Relaxed structures: ScMnAu4

Films of ScMnAu4 with (010) faces were cut to different thicknesses. Each has the bulk's composition, and bare surfaces. Indices refer to the conventional cell of the ordered crystal (C2/m). On the tetragonal axes of the simpler crystal in which Sc and Mn aren't told apart, (010) is of the type {100}. The in-plane lattice was held at the bulk's, and all atoms relaxed.

The (010) surface of ScMnAu4 (C2/m), 3.6 Å film, spin-polarized, relaxed in PBE (Quantum ESPRESSO):
12
Lattice="6.7797 -0.002 0 -3.3768 8.7938 0 0 0 14.793" pbc="T T F"
Au 5.5 1.488 6.052
Au -2.097 7.304 6.052
Mn 3.39 -0.001 6.714
Au 1.432 1.808 6.697
Au 1.971 6.983 6.697
Sc -1.688 4.397 6.77
Sc 0 0 8.023
Au 3.659 2.586 8.096
Mn 1.701 4.396 8.079
Au -0.256 6.205 8.096
Au -0.409 2.907 8.741
Au 3.812 5.884 8.741

The (010) surface of ScMnAu4 (C2/m), 5.4 Å film, spin-polarized, relaxed in PBE (Quantum ESPRESSO):
18
Lattice="6.7797 -0.002 0 -3.3768 8.7938 0 0 0 16.586" pbc="T T F"
Au 5.011 1.357 6.522
Au 1.765 1.461 6.535
Au 1.638 7.331 6.535
Au -1.608 7.435 6.522
Sc -1.688 4.397 6.564
Mn 1.701 4.396 6.718
Sc 0 0 8.293
Mn 3.39 -0.001 8.293
Au -0.03 2.923 8.293
Au 3.435 2.988 8.293
Au -0.032 5.804 8.293
Au 3.433 5.869 8.293
Mn 1.701 4.396 9.868
Sc -1.688 4.397 10.022
Au 5.011 1.357 10.064
Au 1.765 1.461 10.051
Au 1.638 7.331 10.051
Au -1.608 7.435 10.064

The (010) surface of ScMnAu4 (C2/m), 7.2 Å film, spin-polarized, relaxed in PBE (Quantum ESPRESSO):
24
Lattice="6.7797 -0.002 0 -3.3768 8.7938 0 0 0 18.3791" pbc="T T F"
Au 4.911 1.363 6.507
Au 1.847 1.474 6.547
Au 1.556 7.318 6.547
Au -1.508 7.428 6.507
Sc -1.688 4.397 6.581
Mn 1.701 4.396 6.818
Sc 0 0 8.129
Au -0.046 2.919 8.207
Au 3.449 5.873 8.207
Mn 3.39 -0.001 8.346
Au 3.451 3.002 8.347
Au -0.048 5.79 8.347
Au 1.641 1.393 10.032
Mn 1.701 4.396 10.033
Au 1.762 7.399 10.032
Au 5.137 1.476 10.172
Sc -1.688 4.397 10.25
Au -1.734 7.316 10.172
Mn 3.39 -0.001 11.561
Sc 0 0 11.798
Au 3.245 2.921 11.832
Au 0.158 5.871 11.832
Au 0.18 3.031 11.873
Au 3.223 5.76 11.873
